Crystal record: Zr4SiC2P (P-6m2)

Zr4SiC2P was derived from Zr4GaC2P (P-6m2) by replacing Ga by Si.

How was it computed?
The geometry is from PBEsol (our DFT code, 420 eV cutoff) under symmetry constraints. Values from the hybrid HSE06 (our DFT code) and the machine-learned potential PET-OMAD-S follow a separate relaxation.

Computing times, on virtual CPUs of a shared AMD EPYC server
Method | k-points | One run
PBEsol (our DFT code) | 12×12×3 | 21 s on 1 CPU
r2SCAN (our DFT code) | 12×12×3 | 45 s on 1 CPU
MS-PBEl (VASP) | 12×12×3 | not given
HSE06 (our DFT code) | 10×10×3 | 44 s on 4 CPUs
PET-OMAD-S | n/a | under 1 s on 1 CPU
One run is the wall time to compute the 8-atom cell from scratch, at fixed geometry with those k-points, plus any analysis of its bands, orbitals and charges, which differs between methods.

The formation energy's elemental references include diamond-cubic C and orthorhombic P. The resistivity is only the part that phonons cause in a perfect, ordered crystal, by the Boltzmann equation with harmonic phonons and no thermal expansion. In tests, half of 74 compounds measured 1.1 to 2 times r2SCAN's value, or 1.2 to 2.1 times PBEsol's, in part from their defects. A quarter measured more, carbides often several times as much, and a few about a third less than was computed. The mean over directions is the inverse of the mean conductivity, and is near a polycrystal's value. HSE06 tends to make a metal's bands too wide and its moments too large, so a GGA is often nearer to measurement.

What does the calculation predict?
Property | PBEsol | HSE06 | PET-OMAD-S
Formation energy (eV/atom) | −1.018 | −1.073 | −1.031
Volume per atom (Å³) | 15.59 | 15.82 | 15.57
Resistivity from phonons at 300 K (mean over directions), in μΩ cm | 39.2 | n/a | n/a
Bulk modulus (GPa) | 171 | n/a | 158

It has no band gap in PBEsol, and the states at the Fermi level are mainly Zr d. It has none in HSE06 either.

What is known of its stability?
At 0 K, PBEsol finds no imaginary vibration in a supercell of 256 atoms.

Where are the atoms?
The crystal is hexagonal (P-6m2). Its primitive cell in POSCAR format:
Zr4SiC2P
1.0
3.3582 0 0
-1.6791 2.9083 0
0 0 12.7729
C P Si Zr
2 1 1 4
Direct
0.6667 0.3333 0.2591
0.6667 0.3333 0.7409
0.3333 0.6667 0.5
0 0 0
0 0 0.3603
0 0 0.6397
0.3333 0.6667 0.1608
0.3333 0.6667 0.8392